Relaxed structures: Sb3GaSe4Te2

In Sb3GaSe4Te2, a fraction x of the Se atoms was replaced by S. Every composition used one cell of 10 atoms with 4 of these sites, and the atoms and the lattice relaxed.

Sb3GaSe4Te2 (Cm), relaxed in rVV10 (our DFT code):
{"group": "Cm", "cell": {"a": 20.008, "b": 4.177, "c": 7.107, "beta": 93.86}, "sites": [["Ga", "2a", 0.3886, 0, 0.748], ["Sb", "2a", 0.0987, 0.5, 0.2083], ["Sb", "2a", 0.1071, 0, 0.7052], ["Sb", "2a", 0.4192, 0.5, 0.2914], ["Se", "2a", 0.0147, 0, 0.0242], ["Se", "2a", 0.3282, 0.5, 0.6184], ["Se", "2a", 0.3497, 0, 0.0806], ["Se", "2a", 0.4923, 0, 0.5526], ["Te", "2a", 0.192, 0.5, 0.9073], ["Te", "2a", 0.1966, 0, 0.3931]]}

Sb3GaSe4Te2 (Cm), relaxed in r2SCAN+D3(BJ) (our DFT code):
{"group": "Cm", "cell": {"a": 20.364, "b": 4.077, "c": 6.892, "beta": 93.07}, "sites": [["Ga", "2a", 0.3886, 0, 0.7451], ["Sb", "2a", 0.0982, 0.5, 0.2133], ["Sb", "2a", 0.1041, 0, 0.7033], ["Sb", "2a", 0.4223, 0.5, 0.2946], ["Se", "2a", 0.0181, 0, 0.0273], ["Se", "2a", 0.3316, 0.5, 0.6149], ["Se", "2a", 0.3554, 0, 0.0813], ["Se", "2a", 0.4892, 0, 0.5582], ["Te", "2a", 0.1859, 0.5, 0.9019], ["Te", "2a", 0.194, 0, 0.3891]]}

Sb3GaSe4Te2 (Cm), relaxed in LDA (SIESTA) (doubtful: this method may have relaxed the cell to another structure than the given one):
{"group": "Cm", "cell": {"a": 18.929, "b": 4.047, "c": 7.008, "beta": 96.63}, "sites": [["Ga", "2a", 0.4092, 0, 0.8], ["Sb", "2a", 0.1007, 0.5, 0.1986], ["Sb", "2a", 0.1013, 0, 0.7022], ["Sb", "2a", 0.4107, 0.5, 0.302], ["Se", "2a", 0.3345, 0, 0.0885], ["Se", "2a", 0.3393, 0.5, 0.6368], ["Se", "2a", 0.4985, 0.5, 0.9856], ["Se", "2a", 0.4999, 0, 0.5205], ["Te", "2a", 0.1965, 0, 0.3956], ["Te", "2a", 0.1967, 0.5, 0.8993]]}

Sb3GaSe3STe2 (Cm), relaxed in rVV10 (our DFT code):
{"group": "Cm", "cell": {"a": 19.918, "b": 4.155, "c": 7.117, "beta": 93.09}, "sites": [["Ga", "2a", 0.3875, 0, 0.7371], ["S", "2a", 0.0185, 0, 0.0402], ["Sb", "2a", 0.0985, 0.5, 0.2132], ["Sb", "2a", 0.102, 0, 0.7153], ["Sb", "2a", 0.423, 0.5, 0.2756], ["Se", "2a", 0.3275, 0.5, 0.6111], ["Se", "2a", 0.3528, 0, 0.0741], ["Se", "2a", 0.494, 0, 0.5548], ["Te", "2a", 0.1907, 0.5, 0.908], ["Te", "2a", 0.1928, 0, 0.3997]]}

Sb3GaSe3STe2 (Cm), relaxed in r2SCAN+D3(BJ) (our DFT code):
{"group": "Cm", "cell": {"a": 20.109, "b": 4.056, "c": 6.95, "beta": 92.75}, "sites": [["Ga", "2a", 0.389, 0, 0.7345], ["S", "2a", 0.0196, 0, 0.0399], ["Sb", "2a", 0.0971, 0.5, 0.216], ["Sb", "2a", 0.0989, 0, 0.7159], ["Sb", "2a", 0.4257, 0.5, 0.277], ["Se", "2a", 0.3312, 0.5, 0.6109], ["Se", "2a", 0.3583, 0, 0.0727], ["Se", "2a", 0.4927, 0, 0.5568], ["Te", "2a", 0.1854, 0.5, 0.9059], ["Te", "2a", 0.1893, 0, 0.3997]]}

Sb3GaSe2S2Te2 (Cm), relaxed in rVV10 (our DFT code):
{"group": "Cm", "cell": {"a": 19.659, "b": 4.101, "c": 7.128, "beta": 92.43}, "sites": [["Ga", "2a", 0.384, 0, 0.7342], ["S", "2a", 0.0177, 0, 0.0434], ["S", "2a", 0.3312, 0.5, 0.6213], ["Sb", "2a", 0.0999, 0.5, 0.2138], ["Sb", "2a", 0.1031, 0, 0.7126], ["Sb", "2a", 0.4209, 0.5, 0.2764], ["Se", "2a", 0.3497, 0, 0.0715], ["Se", "2a", 0.4922, 0, 0.5516], ["Te", "2a", 0.1926, 0.5, 0.9048], ["Te", "2a", 0.1961, 0, 0.3994]]}

Sb3GaSe2S2Te2 (Cm), relaxed in LDA (SIESTA):
{"group": "Cm", "cell": {"a": 19.011, "b": 4.02, "c": 6.926, "beta": 93.15}, "sites": [["Ga", "2a", 0.1144, 0.5, 0.2566], ["S", "2a", 0.1684, 0, 0.3801], ["S", "2a", 0.4848, 0.5, 0.9702], ["Sb", "2a", 0.0804, 0, 0.7126], ["Sb", "2a", 0.3958, 0.5, 0.2862], ["Sb", "2a", 0.4017, 0, 0.7917], ["Se", "2a", 0.0064, 0.5, 0.4511], ["Se", "2a", 0.1552, 0.5, 0.923], ["Te", "2a", 0.3022, 0.5, 0.6043], ["Te", "2a", 0.3035, 0, 0.0949]]}

Sb3GaSeS3Te2 (Cm), relaxed in rVV10 (our DFT code):
{"group": "Cm", "cell": {"a": 19.528, "b": 4.084, "c": 7.039, "beta": 92.79}, "sites": [["Ga", "2a", 0.3901, 0, 0.7338], ["S", "2a", 0.017, 0, 0.0383], ["S", "2a", 0.3344, 0.5, 0.6241], ["S", "2a", 0.4899, 0, 0.5534], ["Sb", "2a", 0.0981, 0, 0.7091], ["Sb", "2a", 0.0997, 0.5, 0.2149], ["Sb", "2a", 0.421, 0.5, 0.2836], ["Se", "2a", 0.3506, 0, 0.0734], ["Te", "2a", 0.1896, 0.5, 0.899], ["Te", "2a", 0.197, 0, 0.3994]]}

Sb3GaS4Te2 (Cm), relaxed in rVV10 (our DFT code):
{"group": "Cm", "cell": {"a": 19.421, "b": 4.06, "c": 6.981, "beta": 93.22}, "sites": [["Ga", "2a", 0.1112, 0.5, 0.2589], ["S", "2a", 0.013, 0.5, 0.4511], ["S", "2a", 0.1427, 0.5, 0.9317], ["S", "2a", 0.1674, 0, 0.368], ["S", "2a", 0.4846, 0.5, 0.9631], ["Sb", "2a", 0.0816, 0, 0.7236], ["Sb", "2a", 0.3997, 0.5, 0.293], ["Sb", "2a", 0.4017, 0, 0.7843], ["Te", "2a", 0.3018, 0.5, 0.6018], ["Te", "2a", 0.309, 0, 0.0954]]}

Sb3GaS4Te2 (Cm), relaxed in r2SCAN+D3(BJ) (our DFT code):
{"group": "Cm", "cell": {"a": 19.76, "b": 3.974, "c": 6.764, "beta": 92.61}, "sites": [["Ga", "2a", 0.3881, 0, 0.7395], ["S", "2a", 0.0188, 0, 0.0376], ["S", "2a", 0.3351, 0.5, 0.6261], ["S", "2a", 0.3623, 0, 0.0709], ["S", "2a", 0.4842, 0, 0.5532], ["Sb", "2a", 0.0974, 0, 0.7062], ["Sb", "2a", 0.0982, 0.5, 0.2202], ["Sb", "2a", 0.4219, 0.5, 0.2825], ["Te", "2a", 0.1852, 0.5, 0.8989], ["Te", "2a", 0.1961, 0, 0.394]]}

Sb3GaS4Te2 (Cm), relaxed in LDA (SIESTA) (doubtful: this method may have relaxed the cell to another structure than the given one):
{"group": "Cm", "cell": {"a": 18.179, "b": 3.936, "c": 6.842, "beta": 96.12}, "sites": [["Ga", "2a", 0.4081, 0, 0.7947], ["S", "2a", 0.3412, 0, 0.085], ["S", "2a", 0.3433, 0.5, 0.6444], ["S", "2a", 0.4958, 0, 0.5282], ["S", "2a", 0.4977, 0.5, 0.9874], ["Sb", "2a", 0.0965, 0, 0.7023], ["Sb", "2a", 0.0968, 0.5, 0.1945], ["Sb", "2a", 0.4118, 0.5, 0.2995], ["Te", "2a", 0.1976, 0, 0.3955], ["Te", "2a", 0.1985, 0.5, 0.8975]]}
